Relaxed structures: Fe3Ga

Biaxial strain was applied to Fe3Ga in the (001) plane. Positive strain is tensile. The atoms and the rest of the lattice relaxed, so that the only stress is the imposed one.

Fe3Ga (Pm-3m), spin-polarized, relaxed in vdW-DF2 (VASP):
{"group": "Pm-3m", "cell": {"a": 3.733}, "sites": [["Fe", "3c", 0, 0.5, 0.5], ["Ga", "1a", 0, 0, 0]]}

Fe3Ga (Pm-3m), spin-polarized, relaxed in LAK (VASP):
{"group": "Pm-3m", "cell": {"a": 3.728}, "sites": [["Fe", "3c", 0, 0.5, 0.5], ["Ga", "1a", 0, 0, 0]]}

Fe3Ga (Pm-3m), spin-polarized, relaxed in HSE03 (our DFT code):
{"group": "Pm-3m", "cell": {"a": 3.711}, "sites": [["Fe", "3c", 0, 0.5, 0.5], ["Ga", "1a", 0, 0, 0]]}

Fe3Ga (Pm-3m), -2% biaxial strain in the (001) plane, spin-polarized, relaxed in r2SCAN (our DFT code):
{"group": "P4/mmm", "cell": {"a": 3.568, "c": 3.752}, "sites": [["Fe", "1c", 0.5, 0.5, 0], ["Fe", "2e", 0, 0.5, 0.5], ["Ga", "1a", 0, 0, 0]]}

Fe3Ga (Pm-3m), -2% biaxial strain in the (001) plane, spin-polarized, relaxed in PBEsol (our DFT code):
{"group": "P4/mmm", "cell": {"a": 3.526, "c": 3.703}, "sites": [["Fe", "1c", 0.5, 0.5, 0], ["Fe", "2e", 0, 0.5, 0.5], ["Ga", "1a", 0, 0, 0]]}

Fe3Ga (Pm-3m), -2% biaxial strain in the (001) plane, spin-polarized, relaxed in vdW-DF2 (VASP):
{"group": "P4/mmm", "cell": {"a": 3.659, "c": 3.842}, "sites": [["Fe", "1c", 0.5, 0.5, 0], ["Fe", "2e", 0, 0.5, 0.5], ["Ga", "1a", 0, 0, 0]]}

Fe3Ga (Pm-3m), -2% biaxial strain in the (001) plane, spin-polarized, relaxed in LAK (VASP):
{"group": "P4/mmm", "cell": {"a": 3.653, "c": 3.907}, "sites": [["Fe", "1c", 0.5, 0.5, 0], ["Fe", "2e", 0, 0.5, 0.5], ["Ga", "1a", 0, 0, 0]]}

Fe3Ga (Pm-3m), -2% biaxial strain in the (001) plane, spin-polarized, relaxed in HSE06 (our DFT code):
{"group": "P4/mmm", "cell": {"a": 3.63, "c": 3.931}, "sites": [["Fe", "1c", 0.5, 0.5, 0], ["Fe", "2e", 0, 0.5, 0.5], ["Ga", "1a", 0, 0, 0]]}

Fe3Ga (Pm-3m), -2% biaxial strain in the (001) plane, spin-polarized, relaxed in HSE03 (our DFT code):
{"group": "P4/mmm", "cell": {"a": 3.636, "c": 3.926}, "sites": [["Fe", "1c", 0.5, 0.5, 0], ["Fe", "2e", 0, 0.5, 0.5], ["Ga", "1a", 0, 0, 0]]}

Fe3Ga (Pm-3m), -1% biaxial strain in the (001) plane, spin-polarized, relaxed in r2SCAN (our DFT code):
{"group": "P4/mmm", "cell": {"a": 3.605, "c": 3.697}, "sites": [["Fe", "1c", 0.5, 0.5, 0], ["Fe", "2e", 0, 0.5, 0.5], ["Ga", "1a", 0, 0, 0]]}

Fe3Ga (Pm-3m), -1% biaxial strain in the (001) plane, spin-polarized, relaxed in PBEsol (our DFT code):
{"group": "P4/mmm", "cell": {"a": 3.562, "c": 3.654}, "sites": [["Fe", "1c", 0.5, 0.5, 0], ["Fe", "2e", 0, 0.5, 0.5], ["Ga", "1a", 0, 0, 0]]}

Fe3Ga (Pm-3m), -1% biaxial strain in the (001) plane, spin-polarized, relaxed in vdW-DF2 (VASP):
{"group": "P4/mmm", "cell": {"a": 3.696, "c": 3.791}, "sites": [["Fe", "1c", 0.5, 0.5, 0], ["Fe", "2e", 0, 0.5, 0.5], ["Ga", "1a", 0, 0, 0]]}

Fe3Ga (Pm-3m), -1% biaxial strain in the (001) plane, spin-polarized, relaxed in LAK (VASP):
{"group": "P4/mmm", "cell": {"a": 3.691, "c": 3.832}, "sites": [["Fe", "1c", 0.5, 0.5, 0], ["Fe", "2e", 0, 0.5, 0.5], ["Ga", "1a", 0, 0, 0]]}

Fe3Ga (Pm-3m), -1% biaxial strain in the (001) plane, spin-polarized, relaxed in HSE06 (our DFT code):
{"group": "P4/mmm", "cell": {"a": 3.667, "c": 3.888}, "sites": [["Fe", "1c", 0.5, 0.5, 0], ["Fe", "2e", 0, 0.5, 0.5], ["Ga", "1a", 0, 0, 0]]}

Fe3Ga (Pm-3m), -1% biaxial strain in the (001) plane, spin-polarized, relaxed in HSE03 (our DFT code):
{"group": "P4/mmm", "cell": {"a": 3.673, "c": 3.88}, "sites": [["Fe", "1c", 0.5, 0.5, 0], ["Fe", "2e", 0, 0.5, 0.5], ["Ga", "1a", 0, 0, 0]]}

Fe3Ga (Pm-3m), +1% biaxial strain in the (001) plane, spin-polarized, relaxed in r2SCAN (our DFT code):
{"group": "P4/mmm", "cell": {"a": 3.677, "c": 3.578}, "sites": [["Fe", "1c", 0.5, 0.5, 0], ["Fe", "2e", 0, 0.5, 0.5], ["Ga", "1a", 0, 0, 0]]}

Fe3Ga (Pm-3m), +1% biaxial strain in the (001) plane, spin-polarized, relaxed in PBEsol (our DFT code):
{"group": "P4/mmm", "cell": {"a": 3.634, "c": 3.538}, "sites": [["Fe", "1c", 0.5, 0.5, 0], ["Fe", "2e", 0, 0.5, 0.5], ["Ga", "1a", 0, 0, 0]]}

Fe3Ga (Pm-3m), +1% biaxial strain in the (001) plane, spin-polarized, relaxed in vdW-DF2 (VASP):
{"group": "P4/mmm", "cell": {"a": 3.771, "c": 3.674}, "sites": [["Fe", "1c", 0.5, 0.5, 0], ["Fe", "2e", 0, 0.5, 0.5], ["Ga", "1a", 0, 0, 0]]}

Fe3Ga (Pm-3m), +1% biaxial strain in the (001) plane, spin-polarized, relaxed in LAK (VASP):
{"group": "P4/mmm", "cell": {"a": 3.765, "c": 3.661}, "sites": [["Fe", "1c", 0.5, 0.5, 0], ["Fe", "2e", 0, 0.5, 0.5], ["Ga", "1a", 0, 0, 0]]}

Fe3Ga (Pm-3m), +1% biaxial strain in the (001) plane, spin-polarized, relaxed in HSE06 (our DFT code):
{"group": "P4/mmm", "cell": {"a": 3.741, "c": 3.609}, "sites": [["Fe", "1c", 0.5, 0.5, 0], ["Fe", "2e", 0, 0.5, 0.5], ["Ga", "1a", 0, 0, 0]]}

Fe3Ga (Pm-3m), +1% biaxial strain in the (001) plane, spin-polarized, relaxed in HSE03 (our DFT code):
{"group": "P4/mmm", "cell": {"a": 3.747, "c": 3.607}, "sites": [["Fe", "1c", 0.5, 0.5, 0], ["Fe", "2e", 0, 0.5, 0.5], ["Ga", "1a", 0, 0, 0]]}

Fe3Ga (Pm-3m), +2% biaxial strain in the (001) plane, spin-polarized, relaxed in r2SCAN (our DFT code):
{"group": "P4/mmm", "cell": {"a": 3.714, "c": 3.522}, "sites": [["Fe", "1c", 0.5, 0.5, 0], ["Fe", "2e", 0, 0.5, 0.5], ["Ga", "1a", 0, 0, 0]]}

Fe3Ga (Pm-3m), +2% biaxial strain in the (001) plane, spin-polarized, relaxed in PBEsol (our DFT code):
{"group": "P4/mmm", "cell": {"a": 3.67, "c": 3.477}, "sites": [["Fe", "1c", 0.5, 0.5, 0], ["Fe", "2e", 0, 0.5, 0.5], ["Ga", "1a", 0, 0, 0]]}

Fe3Ga (Pm-3m), +2% biaxial strain in the (001) plane, spin-polarized, relaxed in optB86b-vdW (VASP):
{"group": "P4/mmm", "cell": {"a": 3.693, "c": 3.5}, "sites": [["Fe", "1c", 0.5, 0.5, 0], ["Fe", "2e", 0, 0.5, 0.5], ["Ga", "1a", 0, 0, 0]]}

Fe3Ga (Pm-3m), +2% biaxial strain in the (001) plane, spin-polarized, relaxed in vdW-DF2 (VASP):
{"group": "P4/mmm", "cell": {"a": 3.808, "c": 3.615}, "sites": [["Fe", "1c", 0.5, 0.5, 0], ["Fe", "2e", 0, 0.5, 0.5], ["Ga", "1a", 0, 0, 0]]}

Fe3Ga (Pm-3m), +2% biaxial strain in the (001) plane, spin-polarized, relaxed in LAK (VASP):
{"group": "P4/mmm", "cell": {"a": 3.803, "c": 3.589}, "sites": [["Fe", "1c", 0.5, 0.5, 0], ["Fe", "2e", 0, 0.5, 0.5], ["Ga", "1a", 0, 0, 0]]}

Fe3Ga (Pm-3m), +2% biaxial strain in the (001) plane, spin-polarized, relaxed in HSE06 (our DFT code):
{"group": "P4/mmm", "cell": {"a": 3.778, "c": 3.563}, "sites": [["Fe", "1c", 0.5, 0.5, 0], ["Fe", "2e", 0, 0.5, 0.5], ["Ga", "1a", 0, 0, 0]]}

Fe3Ga (Pm-3m), +2% biaxial strain in the (001) plane, spin-polarized, relaxed in HSE03 (our DFT code):
{"group": "P4/mmm", "cell": {"a": 3.784, "c": 3.562}, "sites": [["Fe", "1c", 0.5, 0.5, 0], ["Fe", "2e", 0, 0.5, 0.5], ["Ga", "1a", 0, 0, 0]]}

Fe3Ga (Pm-3m), +2% biaxial strain in the (001) plane, spin-polarized, relaxed in LDA (SIESTA):
{"group": "P4/mmm", "cell": {"a": 3.631, "c": 3.441}, "sites": [["Fe", "1c", 0.5, 0.5, 0], ["Fe", "2e", 0, 0.5, 0.5], ["Ga", "1a", 0, 0, 0]]}

Fe3Ga (Pm-3m), +2% biaxial strain in the (001) plane, other dimensions held, spin-polarized, relaxed in r2SCAN (our DFT code):
{"group": "P4/mmm", "cell": {"a": 3.714, "c": 3.641}, "sites": [["Fe", "1c", 0.5, 0.5, 0], ["Fe", "2e", 0, 0.5, 0.5], ["Ga", "1a", 0, 0, 0]]}

Fe3Ga (Pm-3m), +2% biaxial strain in the (001) plane, other dimensions held, spin-polarized, relaxed in PBEsol (our DFT code):
{"group": "P4/mmm", "cell": {"a": 3.67, "c": 3.598}, "sites": [["Fe", "1c", 0.5, 0.5, 0], ["Fe", "2e", 0, 0.5, 0.5], ["Ga", "1a", 0, 0, 0]]}

Fe3Ga (Pm-3m), +2% biaxial strain in the (001) plane, other dimensions held, spin-polarized, relaxed in vdW-DF2 (VASP):
{"group": "P4/mmm", "cell": {"a": 3.808, "c": 3.733}, "sites": [["Fe", "1c", 0.5, 0.5, 0], ["Fe", "2e", 0, 0.5, 0.5], ["Ga", "1a", 0, 0, 0]]}

Fe3Ga (Pm-3m), +2% biaxial strain in the (001) plane, other dimensions held, spin-polarized, relaxed in LAK (VASP):
{"group": "P4/mmm", "cell": {"a": 3.803, "c": 3.728}, "sites": [["Fe", "1c", 0.5, 0.5, 0], ["Fe", "2e", 0, 0.5, 0.5], ["Ga", "1a", 0, 0, 0]]}

Fe3Ga (Pm-3m), +2% biaxial strain in the (001) plane, other dimensions held, spin-polarized, relaxed in HSE06 (our DFT code):
{"group": "P4/mmm", "cell": {"a": 3.778, "c": 3.704}, "sites": [["Fe", "1c", 0.5, 0.5, 0], ["Fe", "2e", 0, 0.5, 0.5], ["Ga", "1a", 0, 0, 0]]}

Fe3Ga (Pm-3m), +2% biaxial strain in the (001) plane, other dimensions held, spin-polarized, relaxed in HSE03 (our DFT code):
{"group": "P4/mmm", "cell": {"a": 3.784, "c": 3.71}, "sites": [["Fe", "1c", 0.5, 0.5, 0], ["Fe", "2e", 0, 0.5, 0.5], ["Ga", "1a", 0, 0, 0]]}
